Monoclinic ZrGeSi4N8 from first principles

ZrGeSi4N8 was built from SnGeSi4N8 (Pm; itself made from Si3N4 by substitution) by replacing Sn by Zr.

We optimised the atoms and lattice with plane-wave PBEsol in our DFT code, keeping the symmetry. We then ran r2SCAN (VASP) on the result. For comparison we relaxed it with the machine-learned potential SevenNet-l3i5+D3(BJ).

Computing times, on virtual CPUs of a shared Intel Xeon (Granite Rapids) server
Method | k-points | One run
PBEsol (our DFT code) | 4×8×4 | 1.8 min on 1 CPU
r2SCAN (VASP) | 4×8×4 | not given
SevenNet-l3i5+D3(BJ) | n/a | under 1 s on 1 CPU
One run is the wall time to compute the 14-atom cell from scratch, at fixed geometry with those k-points, plus any analysis of its bands, orbitals and charges, which differs between methods.

In PBEsol, the valence edge lies off the points of symmetry and was only roughly located, which at times puts the hole mass 10% or more off.

The crystal is monoclinic, Pm (No. 6), with a = 7.859 Å, b = 3.010 Å, c = 7.887 Å, β = 117.9°. Its sites are N 1a (0.676, 0, 0.339), 1b (0.299, 1/2, 0.643), 1a (0.290, 0, 0.328), 1b (0.338, 1/2, 0.011), 1b (0.972, 1/2, 0.306), 1a (0.028, 0, 0.709), 1b (0.709, 1/2, 0.652), 1a (0.694, 0, 0.009); Si 1b (0.162, 1/2, 0.762), 1b (0.221, 1/2, 0.400), 1a (0.774, 0, 0.588), 1a (0.839, 0, 0.250); Ge 1a (0.412, 0, 0.172); Zr 1b (0.586, 1/2, 0.831). Zr has 4 N at 1.96 to 2.05 Å; Si has 4 N at 1.70 to 1.80 Å; Ge has 4 N at 1.86 to 1.88 Å.

Property | Method and value
Band gap (eV) | PBEsol gives 2.53, r2SCAN gives 3.05
Formation energy (eV/atom) | PBEsol gives −0.988, SevenNet-l3i5+D3(BJ) gives −0.989
Volume per atom (Å³) | PBEsol gives 11.78, SevenNet-l3i5+D3(BJ) gives 11.86
Mean static permittivity | PBEsol gives 10.4
Harmonic-mean electron mass (m_e) | PBEsol gives 0.717
Harmonic-mean hole mass (m_e) | PBEsol gives 1.28
Long-wavelength refractive index | PBEsol gives 2.27

In PBEsol the gap is indirect; the valence edge is mainly N p.

At 0 K, PBEsol finds it unstable against strain.